Relaxed structures: Pt2Si

In Pt2Si, one Pt atom in 18 (4-fold site) was replaced by Cr, Ta or W. All runs used one cell of 27 atoms, in which the atoms and the lattice relaxed.

Cr substituting for Pt (4-fold site) in Pt2Si (P31m), 1 in 18, spin-polarized, relaxed in PBEsol:
27
Lattice="-3.2127 5.6529 3.5487 -3.2127 -5.6529 3.5487 6.4359 0 3.558" pbc="T T T"
Si 0.051 0 0.07
Pt -1.24 -2.156 3.546
Si 0.06 0 3.539
Pt 2.565 0 3.459
Pt -1.24 2.156 3.546
Pt -2.319 -4.051 5.327
Si 0.029 -3.767 5.288
Si -3.226 -1.872 5.305
Pt 0.938 -1.556 5.287
Pt -1.77 0 5.292
Pt 0.938 1.556 5.287
Si -3.226 1.872 5.305
Si 0.029 3.767 5.288
Pt -2.319 4.051 5.327
Si 3.254 -1.905 5.423
Pt 4.69 0 5.352
Si 3.254 1.905 5.423
Si 0.052 0 7.041
Pt 1.822 -3.58 7.088
Pt -1.328 -2.042 7.115
Pt 2.463 0 7.101
Pt -1.328 2.042 7.115
Pt 1.822 3.58 7.088
Pt -3.897 0 7.179
Pt 0.855 -1.531 8.911
Cr -1.631 0 8.887
Pt 0.855 1.531 8.911

Ta substituting for Pt (4-fold site) in Pt2Si (P31m), 1 in 18, relaxed in PBEsol:
27
Lattice="-3.2347 5.7726 3.4691 -3.2347 -5.7726 3.4691 6.5281 0 3.5222" pbc="T T T"
Si 0.253 0 0.185
Si -0.027 0 3.334
Pt 2.427 0 3.333
Pt -1.286 -2.093 3.355
Pt -1.286 2.093 3.355
Pt 4.642 0 4.977
Pt -2.268 -4.015 5.16
Pt 0.944 -1.562 5.157
Pt -1.741 0 5.155
Pt 0.944 1.562 5.157
Pt -2.268 4.015 5.16
Si 3.286 -1.972 5.29
Si -3.245 -1.849 5.27
Si -3.245 1.849 5.27
Si 3.286 1.972 5.29
Si 0.038 -3.721 5.402
Si 0.038 3.721 5.402
Si 0.083 0 6.927
Pt 2.534 0 6.94
Pt 2.019 -3.451 6.994
Pt -1.365 -2.057 7
Pt -1.365 2.057 7
Pt 2.019 3.451 6.994
Pt -3.777 0 7.087
Pt 0.91 -1.543 8.759
Pt 0.91 1.543 8.759
Ta -1.611 0 8.964

W substituting for Pt (4-fold site) in Pt2Si (P31m), 1 in 18, relaxed in PBEsol:
27
Lattice="-3.2063 5.7208 3.5179 -3.2063 -5.7208 3.5179 6.4591 0 3.559" pbc="T T T"
Si 0.206 0 0.136
Pt -1.309 -2.088 3.373
Si -0.055 0 3.373
Pt 2.383 0 3.44
Pt -1.309 2.088 3.373
Pt 4.6 0 5.037
Pt -2.204 -4.024 5.234
Pt 0.857 -1.548 5.234
Pt -1.754 0 5.204
Pt 0.857 1.548 5.234
Pt -2.204 4.024 5.234
Si 3.214 -1.94 5.287
Si 3.214 1.94 5.287
Si -3.219 -1.868 5.375
Si -3.219 1.868 5.375
Si 0.116 -3.758 5.531
Si 0.116 3.758 5.531
Si 0 0 7.048
Pt 2.479 0 6.994
Pt 2.1 -3.33 7.111
Pt -1.345 -2.08 7.08
Pt -1.345 2.08 7.08
Pt 2.1 3.33 7.111
Pt -3.763 0 7.151
Pt 0.881 -1.525 8.847
Pt 0.881 1.525 8.847
W -1.606 0 9.1
